Orthorhombic ScTi2In3 from first principles

ScTi2In3 was modelled from ScZr2In3 (Cmmm) by replacing Zr by Ti.

r2SCAN: meta-GGA DFT (VASP), gave the structure
PBEsol: plane-wave DFT (VASP), relaxed for itself
RPA@r2SCAN: random-phase approximation (VASP), at the r2SCAN geometry
PET-MAD-S 1.6: machine-learned potential, relaxed for itself

Computing times, on virtual CPUs of a shared Intel Xeon server
Method | k-points | One run
r2SCAN (VASP) | 9×9×8 | not given
r2SCAN (GPAW) | 9×9×8 | 5.4 min on 8 CPUs
PBEsol (VASP) | 9×9×8 | not given
MGGAC (VASP) | 9×9×8 | not given
RPA@r2SCAN (VASP) | n/a | not given
PET-MAD-S 1.6 | n/a | under 1 s on 1 CPU
PBEsol+DMFT (w2dynamics) | 8×8×8 | not given
One run is the wall time to compute the 6-atom cell from scratch, at fixed geometry with those k-points, plus any analysis of its bands, orbitals and charges, which differs between methods. The RPA's time for a cell covers about twenty starts of its program, on the primitive cell and several k-meshes, which count as one run. DMFT's k-points and times are for primitive cells, which can have fewer atoms, and one run covers its bands and all the iterations of its loop.

The RPA's numerical error is about 5 meV per atom in a crystal with a clear gap and 15 in one without, or at times three times that, so it doesn't resolve smaller differences. The density of states is a broadened average over interpolated bands, and can be 20% or more from the value at the Fermi level itself.

data_ScTi2In3
_symmetry_space_group_name_H-M 'Cmmm'
_symmetry_Int_Tables_number 65
_cell_length_a 4.313
_cell_length_b 12.941
_cell_length_c 4.315
_cell_angle_alpha 90
_cell_angle_beta 90
_cell_angle_gamma 90
loop_
_atom_site_label
_atom_site_fract_x
_atom_site_fract_y
_atom_site_fract_z
Sc1 0 0 0
Ti1 0 0.3266 0
In1 0 0.5 0.5
In2 0 0.1682 0.5

Property | Method and value
Formation energy (eV/atom) | r2SCAN gives −0.325, PBEsol gives −0.288, RPA@r2SCAN gives −0.273, PET-MAD-S 1.6 gives −0.302
Volume per atom (Å³) | r2SCAN gives 20.07, PBEsol gives 19.43, PET-MAD-S 1.6 gives 20.06
Bulk modulus (GPa) | PET-MAD-S 1.6 gives 78
Density of states at E_F (states/eV per atom) | r2SCAN gives 0.87, PBEsol gives 1.01

It has no band gap in r2SCAN, and the states at the Fermi level are mainly Ti d and Sc d. Dynamical mean-field theory (PBEsol+DMFT in w2dynamics; U = 3.7 eV and J = 0.57 eV on Ti d) describes the paramagnet at 600 K. Such results depend on U and J. The paramagnet is a metal whose quasiparticles are damped, so its mass enhancement is rough. It has a mass enhancement of 1.6 and no large unscreened d moment.

At 0 K, PET-MAD-S 1.6 finds no imaginary vibration in a supercell of 48 atoms.